Relaxed structures: BaZnSbF

In BaZnSbF, one Zn atom in 8 was replaced by Li or In. All runs used one cell of 32 atoms, in which the atoms and the lattice relaxed.

BaZnSbF (P4/nmm), relaxed in r2SCAN (VASP):
{"group": "P4/nmm", "origin": 2, "cell": {"a": 4.479, "c": 9.621}, "sites": [["Ba", "2c", 0.25, 0.25, 0.1497], ["F", "2a", 0.25, 0.75, 0], ["Sb", "2c", 0.25, 0.25, 0.6659], ["Zn", "2b", 0.25, 0.75, 0.5]]}

BaZnSbF (P4/nmm), relaxed in PBE (VASP):
{"group": "P4/nmm", "origin": 2, "cell": {"a": 4.505, "c": 9.717}, "sites": [["Ba", "2c", 0.25, 0.25, 0.1503], ["F", "2a", 0.25, 0.75, 0], ["Sb", "2c", 0.25, 0.25, 0.6672], ["Zn", "2b", 0.25, 0.75, 0.5]]}

Li substituting for Zn in BaZnSbF (P4/nmm), 1 in 8, relaxed in r2SCAN (VASP):
{"group": "I-4m2", "cell": {"a": 8.899, "c": 19.548}, "sites": [["Ba", "8i", 0, 0.2492, 0.5746], ["Ba", "8i", 0, 0.25, 0.0743], ["F", "2a", 0, 0, 0], ["F", "2b", 0, 0, 0.5], ["F", "4f", 0, 0.5, 0.5005], ["F", "8g", 0.2496, 0.2496, 0], ["Li", "2c", 0, 0.5, 0.25], ["Sb", "8i", 0, 0.248, 0.8307], ["Sb", "8i", 0, 0.2486, 0.3346], ["Zn", "2d", 0, 0.5, 0.75], ["Zn", "4e", 0, 0, 0.254], ["Zn", "8h", 0.2414, 0.2586, 0.25]]}

Li substituting for Zn in BaZnSbF (P4/nmm), 1 in 8, relaxed in PBE (VASP):
{"group": "I-4m2", "cell": {"a": 8.947, "c": 19.737}, "sites": [["Ba", "8i", 0, 0.2492, 0.575], ["Ba", "8i", 0, 0.25, 0.0745], ["F", "2a", 0, 0, 0], ["F", "2b", 0, 0, 0.5], ["F", "4f", 0, 0.5, 0.5009], ["F", "8g", 0.2496, 0.2496, 0], ["Li", "2c", 0, 0.5, 0.25], ["Sb", "8i", 0, 0.2475, 0.8311], ["Sb", "8i", 0, 0.2496, 0.3353], ["Zn", "2d", 0, 0.5, 0.75], ["Zn", "4e", 0, 0, 0.2545], ["Zn", "8h", 0.2414, 0.2586, 0.25]]}

In substituting for Zn in BaZnSbF (P4/nmm), 1 in 8, spin-polarized, relaxed in r2SCAN (VASP):
{"group": "I-4m2", "cell": {"a": 9.08, "c": 19.021}, "sites": [["Ba", "8i", 0, 0.2487, 0.0747], ["Ba", "8i", 0, 0.2522, 0.573], ["F", "2a", 0, 0, 0], ["F", "2b", 0, 0, 0.5], ["F", "4f", 0, 0.5, 0.0023], ["F", "8g", 0.2491, 0.2491, 0], ["In", "2c", 0, 0.5, 0.25], ["Sb", "8i", 0, 0.239, 0.334], ["Sb", "8i", 0, 0.2514, 0.8348], ["Zn", "2d", 0, 0.5, 0.75], ["Zn", "4e", 0, 0, 0.2467], ["Zn", "8h", 0.2441, 0.2559, 0.75]]}

In substituting for Zn in BaZnSbF (P4/nmm), 1 in 8, spin-polarized, relaxed in PBE (VASP):
{"group": "I-4m2", "cell": {"a": 9.13, "c": 19.245}, "sites": [["Ba", "8i", 0, 0.2487, 0.075], ["Ba", "8i", 0, 0.2524, 0.5734], ["F", "2a", 0, 0, 0], ["F", "2b", 0, 0, 0.5], ["F", "4f", 0, 0.5, 0.0024], ["F", "8g", 0.2493, 0.2493, 0], ["In", "2c", 0, 0.5, 0.25], ["Sb", "8i", 0, 0.2388, 0.3346], ["Sb", "8i", 0, 0.2516, 0.8354], ["Zn", "2d", 0, 0.5, 0.75], ["Zn", "4e", 0, 0, 0.2465], ["Zn", "8h", 0.2443, 0.2557, 0.75]]}
